Crystal record: Be2Hg3Zn3S8 (P3m1)

This crystal was modelled from Cd2Hg3Zn3S8 (P3m1; itself made from ZnS by substitution) by replacing Cd by Be.

How was it computed?
VASP relaxed the cell in PBE, with PBE PAW potentials (Be, S, Zn, Hg), a 450 eV cutoff, Gaussian smearing of 0.02 eV. A copy was also relaxed with the machine-learned potential PET-OMAD-S.

Computing times, on virtual CPUs of a shared server
Method | k-points | One run
PBE (VASP) | 7×7×1 | 3.2 min on 1 CPU
PET-OMAD-S | n/a | under 1 s on 1 CPU
One run is the wall time to compute the 16-atom cell from scratch, at fixed geometry with those k-points, plus any analysis of its bands, orbitals and charges, which differs between methods.

Spin-orbit coupling is left out of the properties listed below, though the crystal holds Hg. The formation energy's elemental references include the S8 molecule.

What does the calculation predict?
Band gap (eV): PBE gives 0.34
Formation energy (eV/atom): PBE gives −0.504, PET-OMAD-S gives −0.570
Volume per atom (Å³): PBE gives 21.02, PET-OMAD-S gives 19.98
Bulk modulus (GPa): PET-OMAD-S gives 69

In PBE the gap is direct; the valence edge is mainly S p; the conduction edge is mainly Hg s and S s.

What is known of its stability?
At 0 K, PET-OMAD-S finds a vibration that is very soft or unstable.

Where are the atoms?
Trigonal, P3m1 (No. 156), with a = 3.858 Å, c = 26.087 Å
S 1b (1/3, 2/3, 0.0997), 1c (2/3, 1/3, 0.2195), 1b (1/3, 2/3, 0.3633), 1c (2/3, 1/3, 0.4843), 1b (1/3, 2/3, 0.5883), 1c (2/3, 1/3, 0.7098), 1b (1/3, 2/3, 0.8128), 1c (2/3, 1/3, 0.9556)
Zn 1c (2/3, 1/3, 0.1304), 1c (2/3, 1/3, 0.3946), 1c (2/3, 1/3, 0.6202)
Be 1b (1/3, 2/3, 0.5084), 1b (1/3, 2/3, 0.7333)
Hg 1b (1/3, 2/3, 0.0031), 1b (1/3, 2/3, 0.2669), 1c (2/3, 1/3, 0.8598)